WCrIr2 (Pmm2)

This crystal was built from WMoIr2 (Pmm2; itself made from WIr by substitution) by replacing Mo by Cr.

VASP relaxed the cell in PBEsol, with PBE PAW potentials (Cr_pv, W_sv, Ir), a 500 eV cutoff, Gaussian smearing of 0.1 eV. A copy was also relaxed with the machine-learned potential MACE-MPA-0, r2SCAN (VASP) and PBE (GPAW).

Computing times, on virtual CPUs of a shared server
Method | k-points | One run
PBEsol (VASP) | 13×8×7 | not given
PBE (GPAW) | 13×8×7 | 2.3 min on 2 CPUs
r2SCAN (VASP) | 13×8×7 | not given
MACE-MPA-0 | n/a | under 1 s on 1 CPU
One run is the wall time to compute the 4-atom cell from scratch, at fixed geometry with those k-points, plus any analysis of its bands, orbitals and charges, which differs between methods.

The density of states is a broadened average over interpolated bands, and can be 20% or more from the value at the Fermi level itself. The properties listed below are for a state without spin. A further run found that under PBEsol a magnetic state lies lower, so the missing moment comes from the set-up and isn't that functional's prediction.

The crystal is orthorhombic (Pmm2). Its primitive cell in JSON:
{"lattice_angstrom": [[-2.7196, 0.0, 0.0], [0.0, 4.3139, 0.0], [0.0, 0.0, -4.7102]], "species": ["Cr", "W", "Ir", "Ir"], "fractional": [[0.0, 0.0, 0.8272], [0.0, 0.5, 0.1634], [0.5, 0.0, 0.3276], [0.5, 0.5, 0.6818]]}

At 0 K, PBEsol finds no imaginary vibration at the zone centre.

Formation energy (eV/atom): PBEsol gives −0.242, MACE-MPA-0 gives −0.228, r2SCAN gives −0.160, PBE gives −0.231
Volume per atom (Å³): PBEsol gives 13.82, MACE-MPA-0 gives 14.18, r2SCAN gives 13.93, PBE gives 14.20
Bulk modulus (GPa): PBEsol gives 349, MACE-MPA-0 gives 307
Density of states at E_F (states/eV per atom): PBEsol gives 0.78, r2SCAN gives 0.75, PBE gives 0.82
Shear modulus (GPa): PBEsol gives 188, MACE-MPA-0 gives 145
Debye temperature from elasticity (K): PBEsol gives 438, MACE-MPA-0 gives 389

It has no band gap in PBEsol, and the states at the Fermi level are mainly Cr d and Ir d.